Relaxed structures: Hf2SnS4TeSe

Shear strain was applied to Hf2SnS4TeSe between [100] and [010]. The strain is the decrease of the right angle between them, in hundredths of a radian. Indices refer to the conventional cell of the ordered crystal (Cm). Only the atoms relaxed in the strained cells.

Hf2SnS4TeSe (Cm), relaxed in r2SCAN+D3(BJ) (our DFT code):
{"group": "Cm", "cell": {"a": 14.159, "b": 3.727, "c": 9.076, "beta": 106.81}, "sites": [["Hf", "2a", 0.3481, 0, 0.6653], ["Hf", "2a", 0.4923, 0.5, 0.0054], ["S", "2a", 0.1836, 0, 0.1442], ["S", "2a", 0.3172, 0.5, 0.8426], ["S", "2a", 0.3564, 0.5, 0.479], ["S", "2a", 0.4707, 0, 0.1768], ["Se", "2a", 0.0356, 0.5, 0.8177], ["Sn", "2a", 0.1656, 0.5, 0.3279], ["Te", "2a", 0.1307, 0, 0.5411]]}

Hf2SnS4TeSe (Cm), relaxed in BEEF-vdW (VASP):
{"group": "Cm", "cell": {"a": 14.776, "b": 3.694, "c": 9.571, "beta": 108.99}, "sites": [["Hf", "2a", 0.0072, 0, 0.997], ["Hf", "2a", 0.1501, 0.5, 0.329], ["S", "2a", 0.0283, 0.5, 0.8341], ["S", "2a", 0.1467, 0, 0.5097], ["S", "2a", 0.1792, 0, 0.1594], ["S", "2a", 0.3196, 0.5, 0.8558], ["Se", "2a", 0.4664, 0, 0.18], ["Sn", "2a", 0.3349, 0, 0.6767], ["Te", "2a", 0.3675, 0.5, 0.4583]]}

Hf2SnS4TeSe (Cm), relaxed in LDA (VASP):
{"group": "Cm", "cell": {"a": 13.793, "b": 3.601, "c": 9.022, "beta": 105.97}, "sites": [["Hf", "2a", 0.349, 0, 0.6721], ["Hf", "2a", 0.4914, 0.5, 0.0047], ["S", "2a", 0.1852, 0, 0.1325], ["S", "2a", 0.3131, 0.5, 0.8475], ["S", "2a", 0.3591, 0.5, 0.4834], ["S", "2a", 0.468, 0, 0.1776], ["Se", "2a", 0.0388, 0.5, 0.8144], ["Sn", "2a", 0.168, 0.5, 0.3216], ["Te", "2a", 0.1274, 0, 0.5461]]}

Hf2SnS4TeSe (Cm), relaxed in r2SCAN+D3(BJ)-ATM+SOC (our DFT code):
{"group": "Cm", "cell": {"a": 14.257, "b": 3.725, "c": 9.155, "beta": 107.39}, "sites": [["Hf", "2a", 0.3481, 0, 0.6659], ["Hf", "2a", 0.4929, 0.5, 0.0045], ["S", "2a", 0.1831, 0, 0.146], ["S", "2a", 0.318, 0.5, 0.8417], ["S", "2a", 0.3554, 0.5, 0.4808], ["S", "2a", 0.4714, 0, 0.1745], ["Se", "2a", 0.0353, 0.5, 0.8181], ["Sn", "2a", 0.1648, 0.5, 0.3278], ["Te", "2a", 0.1309, 0, 0.5407]]}

Hf2SnS4TeSe (Cm), relaxed in HSE06+D3(BJ) (our DFT code):
{"group": "Cm", "cell": {"a": 13.675, "b": 3.69, "c": 8.762, "beta": 104.76}, "sites": [["Hf", "2a", 0.3471, 0, 0.6651], ["Hf", "2a", 0.4904, 0.5, 0.0087], ["S", "2a", 0.1866, 0, 0.1358], ["S", "2a", 0.3121, 0.5, 0.8477], ["S", "2a", 0.3608, 0.5, 0.473], ["S", "2a", 0.4678, 0, 0.1868], ["Se", "2a", 0.0381, 0.5, 0.8148], ["Sn", "2a", 0.1691, 0.5, 0.326], ["Te", "2a", 0.1279, 0, 0.5421]]}

Hf2SnS4TeSe (Cm), relaxed in rev-vdW-DF2 (CP2K):
{"group": "Cm", "cell": {"a": 14.039, "b": 3.666, "c": 9.157, "beta": 105.41}, "sites": [["Hf", "2a", 0.3496, 0, 0.6724], ["Hf", "2a", 0.4887, 0.5, 0.0087], ["S", "2a", 0.1829, 0, 0.1249], ["S", "2a", 0.3142, 0.5, 0.8479], ["S", "2a", 0.3626, 0.5, 0.487], ["S", "2a", 0.4646, 0, 0.1765], ["Se", "2a", 0.0362, 0.5, 0.8176], ["Sn", "2a", 0.1721, 0.5, 0.3192], ["Te", "2a", 0.1291, 0, 0.5457]]}

Hf2SnS4TeSe (Cm), +1.12% shear strain between [100] and [010], relaxed in r2SCAN+D3(BJ) (our DFT code):
9
Lattice="-0.0208 -3.6611 0.0003 7.1024 1.8697 -0.1147 -2.5874 -0.0135 8.9001" pbc="T T T"
Hf 6.984 -1.79 -0.08
S 2.259 -0.003 1.222
S 6.24 0.046 1.433
Sn 1.519 -1.826 2.834
S 3.768 -1.818 4.238
Te 0.42 0.016 4.78
Hf 3.191 0.02 5.891
Se -1.618 -1.851 7.256
S 2.296 -1.804 7.455

Hf2SnS4TeSe (Cm), +1.12% shear strain between [100] and [010], relaxed in rVV10 (our DFT code):
9
Lattice="-0.0208 -3.7095 0 7.0885 1.8944 0.0017 -2.4362 -0.0137 8.9147" pbc="T T T"
Hf 6.895 -1.813 0.075
S 2.279 -0.003 1.162
S 6.169 0.046 1.585
Sn 1.621 -1.85 2.858
S 3.91 -1.842 4.316
Te 0.498 0.015 4.859
Hf 3.318 0.02 5.981
Se -1.477 -1.875 7.281
S 2.381 -1.828 7.55

Hf2SnS4TeSe (Cm), +1.12% shear strain between [100] and [010], relaxed in BEEF-vdW (VASP):
9
Lattice="-0.0216 -3.6942 0.0007 7.3845 1.8866 -0.2411 -2.8443 -0.0136 9.163" pbc="T T T"
Hf 7.25 -1.806 -0.21
S 2.253 -0.004 1.242
S 6.484 0.046 1.285
Sn 1.503 -1.843 2.885
S 3.806 -1.834 4.329
Te 0.409 0.019 4.893
Hf 3.251 0.019 5.981
Se -1.845 -1.87 7.504
S 2.327 -1.82 7.543

Hf2SnS4TeSe (Cm), +1.12% shear strain between [100] and [010], relaxed in HSE06+D3(BJ) (our DFT code):
9
Lattice="-0.02 -3.6895 -0.0001 6.8393 1.8842 0.0458 -2.2973 -0.0136 8.4702" pbc="T T T"
Hf 6.67 -1.803 0.117
S 2.239 -0.001 1.173
S 5.961 0.047 1.62
Sn 1.549 -1.838 2.777
S 3.832 -1.833 4.043
Te 0.498 0.011 4.6
Hf 3.212 0.019 5.666
Se -1.359 -1.863 6.907
S 2.305 -1.82 7.206

Hf2SnS4TeSe (Cm), +1.12% shear strain between [100] and [010], relaxed in rev-vdW-DF2 (CP2K):
9
Lattice="-0.0206 -3.6663 0 7.0281 1.8723 -0.0074 -2.427 -0.0135 8.831" pbc="T T T"
Hf 6.831 -1.793 0.068
S 2.264 -0.003 1.103
S 6.093 0.045 1.551
Sn 1.623 -1.829 2.816
S 3.896 -1.82 4.296
Te 0.487 0.016 4.819
Hf 3.276 0.02 5.931
Se -1.485 -1.853 7.221
S 2.344 -1.807 7.482

Hf2SnS4TeSe (Cm), +2.25% shear strain between [100] and [010], relaxed in r2SCAN+D3(BJ) (our DFT code):
9
Lattice="-0.0418 -3.6611 0.0007 7.1129 1.9091 -0.1149 -2.5874 -0.0271 8.9001" pbc="T T T"
Hf 6.973 -1.749 -0.08
S 2.259 -0.006 1.222
S 6.239 0.092 1.433
Sn 1.509 -1.821 2.834
S 3.758 -1.805 4.238
Te 0.421 0.032 4.779
Hf 3.191 0.039 5.891
Se -1.629 -1.872 7.256
S 2.285 -1.778 7.455

Hf2SnS4TeSe (Cm), +2.25% shear strain between [100] and [010], relaxed in rVV10 (our DFT code):
9
Lattice="-0.0417 -3.7095 0 7.099 1.9344 0.0017 -2.4362 -0.0274 8.9147" pbc="T T T"
Hf 6.884 -1.77 0.075
S 2.279 -0.005 1.161
S 6.169 0.093 1.585
Sn 1.611 -1.846 2.858
S 3.9 -1.829 4.317
Te 0.498 0.031 4.858
Hf 3.318 0.039 5.981
Se -1.488 -1.896 7.282
S 2.371 -1.802 7.55

Hf2SnS4TeSe (Cm), +2.25% shear strain between [100] and [010], relaxed in BEEF-vdW (VASP):
9
Lattice="-0.0435 -3.6942 0.0014 7.3954 1.9264 -0.2414 -2.8443 -0.0273 9.163" pbc="T T T"
Hf 7.238 -1.765 -0.21
S 2.253 -0.008 1.242
S 6.483 0.092 1.286
Sn 1.492 -1.838 2.884
S 3.795 -1.821 4.33
Te 0.409 0.039 4.892
Hf 3.252 0.039 5.981
Se -1.856 -1.893 7.505
S 2.316 -1.793 7.543

Hf2SnS4TeSe (Cm), +2.25% shear strain between [100] and [010], relaxed in HSE06+D3(BJ) (our DFT code):
9
Lattice="-0.0403 -3.6895 -0.0003 6.8494 1.924 0.0459 -2.2973 -0.0273 8.4702" pbc="T T T"
Hf 6.658 -1.761 0.118
S 2.239 -0.004 1.171
S 5.959 0.093 1.621
Sn 1.54 -1.834 2.777
S 3.823 -1.821 4.042
Te 0.5 0.027 4.6
Hf 3.213 0.039 5.666
Se -1.369 -1.881 6.909
S 2.294 -1.795 7.205

Hf2SnS4TeSe (Cm), +2.25% shear strain between [100] and [010], relaxed in rev-vdW-DF2 (CP2K):
9
Lattice="-0.0414 -3.6663 0 7.0384 1.9118 -0.0074 -2.427 -0.0271 8.831" pbc="T T T"
Hf 6.824 -1.749 0.067
S 2.266 -0.007 1.103
S 6.096 0.091 1.55
Sn 1.614 -1.827 2.816
S 3.884 -1.806 4.298
Te 0.484 0.03 4.817
Hf 3.271 0.042 5.933
Se -1.496 -1.874 7.219
S 2.333 -1.78 7.485

Hf2SnS4TeSe (Cm), +3.38% shear strain between [100] and [010], relaxed in r2SCAN+D3(BJ) (our DFT code):
9
Lattice="-0.0628 -3.6611 0.001 7.1234 1.9486 -0.1151 -2.5874 -0.0407 8.9001" pbc="T T T"
Hf 6.962 -1.708 -0.079
S 2.259 -0.009 1.221
S 6.239 0.138 1.434
Sn 1.499 -1.817 2.833
S 3.748 -1.792 4.239
Te 0.421 0.048 4.778
Hf 3.191 0.059 5.891
Se -1.64 -1.893 7.258
S 2.274 -1.751 7.455

Hf2SnS4TeSe (Cm), +3.38% shear strain between [100] and [010], relaxed in rVV10 (our DFT code):
9
Lattice="-0.0627 -3.7095 0 7.1095 1.9744 0.0017 -2.4362 -0.0412 8.9147" pbc="T T T"
Hf 6.873 -1.728 0.076
S 2.279 -0.008 1.161
S 6.169 0.139 1.586
Sn 1.601 -1.841 2.857
S 3.89 -1.815 4.317
Te 0.499 0.047 4.857
Hf 3.318 0.059 5.981
Se -1.499 -1.917 7.283
S 2.36 -1.775 7.549

Hf2SnS4TeSe (Cm), +3.38% shear strain between [100] and [010], relaxed in BEEF-vdW (VASP):
9
Lattice="-0.0653 -3.6942 0.0021 7.4064 1.9662 -0.2418 -2.8443 -0.041 9.163" pbc="T T T"
Hf 7.227 -1.724 -0.209
S 2.253 -0.012 1.241
S 6.483 0.139 1.286
Sn 1.482 -1.833 2.884
S 3.785 -1.808 4.33
Te 0.41 0.058 4.892
Hf 3.252 0.058 5.98
Se -1.867 -1.916 7.506
S 2.305 -1.766 7.543

Hf2SnS4TeSe (Cm), +3.38% shear strain between [100] and [010], relaxed in LDA (VASP):
9
Lattice="-0.0611 -3.6018 0.0004 6.9295 1.9171 -0.0458 -2.4338 -0.04 8.6912" pbc="T T T"
Hf 6.736 -1.678 -0.003
S 2.231 -0.008 1.136
S 6.026 0.136 1.502
Sn 1.505 -1.789 2.78
S 3.748 -1.761 4.17
Te 0.431 0.042 4.731
Hf 3.18 0.059 5.808
Se -1.479 -1.86 7.08
S 2.229 -1.724 7.335

Hf2SnS4TeSe (Cm), +3.38% shear strain between [100] and [010], relaxed in r2SCAN+D3(BJ)-ATM+SOC (our DFT code):
9
Lattice="-0.0632 -3.6666 0.0013 7.1653 1.9516 -0.1497 -2.6451 -0.0407 8.95" pbc="T T T"
Hf 7.012 -1.711 -0.119
S 2.254 -0.009 1.236
S 6.279 0.138 1.388
Sn 1.48 -1.819 2.843
S 3.735 -1.795 4.252
Te 0.407 0.05 4.791
Hf 3.184 0.059 5.901
Se -1.689 -1.897 7.303
S 2.268 -1.754 7.463

Hf2SnS4TeSe (Cm), +3.38% shear strain between [100] and [010], relaxed in HSE06+D3(BJ) (our DFT code):
9
Lattice="-0.0605 -3.6895 -0.0004 6.8595 1.9637 0.046 -2.2973 -0.041 8.4702" pbc="T T T"
Hf 6.647 -1.719 0.119
S 2.238 -0.005 1.17
S 5.959 0.14 1.622
Sn 1.53 -1.829 2.776
S 3.813 -1.809 4.042
Te 0.501 0.04 4.599
Hf 3.213 0.058 5.666
Se -1.38 -1.899 6.91
S 2.283 -1.769 7.205

Hf2SnS4TeSe (Cm), +3.38% shear strain between [100] and [010], relaxed in rev-vdW-DF2 (CP2K):
9
Lattice="-0.0621 -3.6663 0.0001 7.0488 1.9514 -0.0075 -2.427 -0.0407 8.831" pbc="T T T"
Hf 6.811 -1.707 0.069
S 2.264 -0.009 1.102
S 6.094 0.138 1.551
Sn 1.605 -1.821 2.816
S 3.876 -1.795 4.297
Te 0.486 0.047 4.817
Hf 3.274 0.057 5.932
Se -1.507 -1.894 7.222
S 2.322 -1.755 7.482
